Relaxed structures: Au2AgSn6

In Au2AgSn6, every Au atom was replaced by Ni, Cu or Pd. Each began in the structure of Au2AgSn6, and the atoms and the lattice relaxed within its symmetry.

Au2AgSn6 (C2/m), relaxed in PBEsol (GPAW):
{"group": "C2/m", "cell": {"a": 12.687, "b": 4.193, "c": 9.543, "beta": 123.8}, "sites": [["Ag", "2a", 0, 0, 0], ["Au", "4i", 0.0888, 0.5, 0.2761], ["Sn", "4i", 0.0425, 0, 0.6859], ["Sn", "4i", 0.1694, 0.5, 0.0329], ["Sn", "4i", 0.2286, 0.5, 0.6339]]}

Ni2AgSn6 (C2/m), relaxed in PBEsol (GPAW):
{"group": "C2/m", "cell": {"a": 12.573, "b": 4.095, "c": 9.14, "beta": 127.19}, "sites": [["Ag", "2a", 0, 0, 0], ["Ni", "4i", 0.0819, 0.5, 0.2546], ["Sn", "4i", 0.0236, 0, 0.6868], ["Sn", "4i", 0.1731, 0.5, 0.0454], ["Sn", "4i", 0.2322, 0.5, 0.6182]]}

Cu2AgSn6 (C2/m), relaxed in PBEsol (GPAW):
{"group": "C2/m", "cell": {"a": 12.69, "b": 4.121, "c": 9.254, "beta": 125.4}, "sites": [["Ag", "2a", 0, 0, 0], ["Cu", "4i", 0.0872, 0.5, 0.2547], ["Sn", "4i", 0.0254, 0, 0.6867], ["Sn", "4i", 0.1714, 0.5, 0.0355], ["Sn", "4i", 0.2266, 0.5, 0.6173]]}

Pd2AgSn6 (C2/m), relaxed in PBEsol (GPAW):
{"group": "C2/m", "cell": {"a": 12.645, "b": 4.199, "c": 9.23, "beta": 125.49}, "sites": [["Ag", "2a", 0, 0, 0], ["Pd", "4i", 0.0815, 0.5, 0.2571], ["Sn", "4i", 0.0305, 0, 0.6855], ["Sn", "4i", 0.1757, 0.5, 0.0422], ["Sn", "4i", 0.2313, 0.5, 0.6243]]}

Cu2AgSn6 (C2/m), held on the lattice of Au2AgSn6, relaxed in r2SCAN (VASP):
{"group": "C2/m", "cell": {"a": 12.871, "b": 4.225, "c": 9.728, "beta": 124.57}, "sites": [["Ag", "2a", 0, 0, 0], ["Cu", "4i", 0.0949, 0.5, 0.2501], ["Sn", "4i", 0.021, 0, 0.6981], ["Sn", "4i", 0.1641, 0.5, 0.0216], ["Sn", "4i", 0.2253, 0.5, 0.6033]]}

Cu2AgSn6 (C2/m), held on the lattice of Au2AgSn6, relaxed in PBEsol (GPAW):
{"group": "C2/m", "cell": {"a": 12.693, "b": 4.194, "c": 9.518, "beta": 123.67}, "sites": [["Ag", "2a", 0, 0, 0], ["Cu", "4i", 0.0906, 0.5, 0.2531], ["Sn", "4i", 0.0242, 0, 0.6912], ["Sn", "4i", 0.1666, 0.5, 0.028], ["Sn", "4i", 0.2263, 0.5, 0.6111]]}
